Relaxed structures: GeSi9

In GeSi9, one Ge atom in 4 was replaced by P or Sb. All runs used one cell of 40 atoms, in which the atoms and the lattice relaxed.

P substituting for Ge in GeSi9 (R3m), 1 in 4, relaxed in PBEsol (VASP):
{"group": "R3m", "cell": {"a": 7.712, "c": 46.846}, "sites": [["Ge", "9b", 0.003, 0.5015, 0.5496], ["P", "3a", 0, 0, 0.5503], ["Si", "3a", 0, 0, 0.0991], ["Si", "3a", 0, 0, 0.1492], ["Si", "3a", 0, 0, 0.2985], ["Si", "3a", 0, 0, 0.3491], ["Si", "3a", 0, 0, 0.5006], ["Si", "3a", 0, 0, 0.7008], ["Si", "3a", 0, 0, 0.7512], ["Si", "3a", 0, 0, 0.9011], ["Si", "3a", 0, 0, 0.951], ["Si", "9b", 0, 0.5, 0.3005], ["Si", "9b", 0.001, 0.5005, 0.1502], ["Si", "9b", 0.0011, 0.5005, 0.3506], ["Si", "9b", 0.0027, 0.5014, 0.1], ["Si", "9b", 0.1671, 0.3342, 0.0831], ["Si", "9b", 0.1671, 0.3343, 0.8321], ["Si", "9b", 0.1675, 0.3349, 0.033], ["Si", "9b", 0.1682, 0.3364, 0.2336], ["Si", "9b", 0.1687, 0.3375, 0.2836]]}

Sb substituting for Ge in GeSi9 (R3m), 1 in 4, relaxed in PBEsol (VASP) (doubtful):
{"group": "R3m", "cell": {"a": 7.75, "c": 47.257}, "sites": [["Ge", "9b", 0.1685, 0.3371, 0.2839], ["Sb", "3a", 0, 0, 0.9502], ["Si", "3a", 0, 0, 0.005], ["Si", "3a", 0, 0, 0.1488], ["Si", "3a", 0, 0, 0.1985], ["Si", "3a", 0, 0, 0.3508], ["Si", "3a", 0, 0, 0.4006], ["Si", "3a", 0, 0, 0.5491], ["Si", "3a", 0, 0, 0.5987], ["Si", "3a", 0, 0, 0.7508], ["Si", "3a", 0, 0, 0.8005], ["Si", "9b", 0.0004, 0.5002, 0.1495], ["Si", "9b", 0.0009, 0.5005, 0.0013], ["Si", "9b", 0.0011, 0.5006, 0.1994], ["Si", "9b", 0.0012, 0.5006, 0.4011], ["Si", "9b", 0.0048, 0.5024, 0.3513], ["Si", "9b", 0.167, 0.334, 0.1332], ["Si", "9b", 0.167, 0.3341, 0.0834], ["Si", "9b", 0.1673, 0.3347, 0.8815], ["Si", "9b", 0.1776, 0.3553, 0.931]]}
